Relaxed structures: Ti2IrRh9

One point defect at a time was put into Ti2IrRh9: Rh vacancy (site 2 of 4); Ir vacancy; Rh-on-Ir antisite. The perfect cell has 48 atoms. Its lattice was held, and the atoms relaxed.

A neutral Rh vacancy (site 2 of 4) in Ti2IrRh9 (P4/mmm), 48-atom cell, relaxed in r2SCAN:
{"group": "Immm", "cell": {"a": 7.611, "b": 7.611, "c": 23.073}, "sites": [["Ir", "8m", 0.2498, 0, 0.2499], ["Rh", "2b", 0, 0.5, 0.5], ["Rh", "2c", 0, 0, 0.5], ["Rh", "2d", 0, 0.5, 0], ["Rh", "4i", 0, 0, 0.1673], ["Rh", "4i", 0, 0, 0.332], ["Rh", "4j", 0, 0.5, 0.1672], ["Rh", "4j", 0, 0.5, 0.3324], ["Rh", "8l", 0, 0.2492, 0.0831], ["Rh", "8l", 0, 0.2506, 0.2496], ["Rh", "8l", 0, 0.2515, 0.4158], ["Rh", "8n", 0.2469, 0.2489, 0], ["Rh", "16o", 0.2495, 0.2501, 0.3324], ["Ti", "8m", 0.2421, 0, 0.0781], ["Ti", "8m", 0.2476, 0, 0.4191]]}

A neutral Rh vacancy (site 2 of 4) in Ti2IrRh9 (P4/mmm), 48-atom cell, relaxed in PBEsol:
{"group": "Immm", "cell": {"a": 7.573, "b": 7.573, "c": 22.946}, "sites": [["Ir", "8m", 0.2499, 0, 0.25], ["Rh", "2b", 0, 0.5, 0.5], ["Rh", "2c", 0, 0, 0.5], ["Rh", "2d", 0, 0.5, 0], ["Rh", "4i", 0, 0, 0.1673], ["Rh", "4i", 0, 0, 0.332], ["Rh", "4j", 0, 0.5, 0.1673], ["Rh", "4j", 0, 0.5, 0.3325], ["Rh", "8l", 0, 0.2494, 0.0831], ["Rh", "8l", 0, 0.2505, 0.2497], ["Rh", "8l", 0, 0.2516, 0.4159], ["Rh", "8n", 0.247, 0.2492, 0], ["Rh", "16o", 0.2495, 0.2502, 0.3325], ["Ti", "8m", 0.2423, 0, 0.0782], ["Ti", "8m", 0.2479, 0, 0.4191]]}

A neutral Ir vacancy in Ti2IrRh9 (P4/mmm), 48-atom cell, relaxed in r2SCAN:
{"group": "I4/mmm", "cell": {"a": 7.611, "c": 23.073}, "sites": [["Ir", "2b", 0, 0, 0.5], ["Ir", "4c", 0, 0.5, 0], ["Rh", "8h", 0.2486, 0.2486, 0], ["Rh", "16m", 0.2499, 0.2499, 0.166], ["Rh", "16n", 0, 0.2486, 0.4175], ["Rh", "16n", 0, 0.2505, 0.0818], ["Rh", "16n", 0, 0.2508, 0.25], ["Ti", "4e", 0, 0, 0.1697], ["Ti", "4e", 0, 0, 0.3289], ["Ti", "8g", 0, 0.5, 0.165]]}

A neutral Ir vacancy in Ti2IrRh9 (P4/mmm), 48-atom cell, relaxed in PBEsol:
{"group": "I4/mmm", "cell": {"a": 7.573, "c": 22.946}, "sites": [["Ir", "2b", 0, 0, 0.5], ["Ir", "4c", 0, 0.5, 0], ["Rh", "8h", 0.2483, 0.2483, 0], ["Rh", "16m", 0.25, 0.25, 0.166], ["Rh", "16n", 0, 0.2487, 0.4176], ["Rh", "16n", 0, 0.2503, 0.0818], ["Rh", "16n", 0, 0.2506, 0.25], ["Ti", "4e", 0, 0, 0.1695], ["Ti", "4e", 0, 0, 0.329], ["Ti", "8g", 0, 0.5, 0.1653]]}

A neutral Rh-on-Ir antisite in Ti2IrRh9 (P4/mmm), 48-atom cell, relaxed in r2SCAN:
{"group": "I4/mmm", "cell": {"a": 7.611, "c": 23.073}, "sites": [["Ir", "2b", 0, 0, 0.5], ["Ir", "4c", 0, 0.5, 0], ["Rh", "2a", 0, 0, 0], ["Rh", "8h", 0.25, 0.25, 0.5], ["Rh", "16m", 0.2499, 0.2499, 0.3339], ["Rh", "16n", 0, 0.2498, 0.4178], ["Rh", "16n", 0, 0.25, 0.25], ["Rh", "16n", 0, 0.2507, 0.0825], ["Ti", "4e", 0, 0, 0.1692], ["Ti", "4e", 0, 0, 0.3302], ["Ti", "8g", 0, 0.5, 0.1689]]}

A neutral Rh-on-Ir antisite in Ti2IrRh9 (P4/mmm), 48-atom cell, relaxed in PBEsol:
{"group": "I4/mmm", "cell": {"a": 7.573, "c": 22.946}, "sites": [["Ir", "2b", 0, 0, 0.5], ["Ir", "4c", 0, 0.5, 0], ["Rh", "2a", 0, 0, 0], ["Rh", "8h", 0.25, 0.25, 0], ["Rh", "16m", 0.2499, 0.2499, 0.3339], ["Rh", "16n", 0, 0.2498, 0.4178], ["Rh", "16n", 0, 0.25, 0.25], ["Rh", "16n", 0, 0.2506, 0.0825], ["Ti", "4e", 0, 0, 0.1693], ["Ti", "4e", 0, 0, 0.3302], ["Ti", "8g", 0, 0.5, 0.169]]}
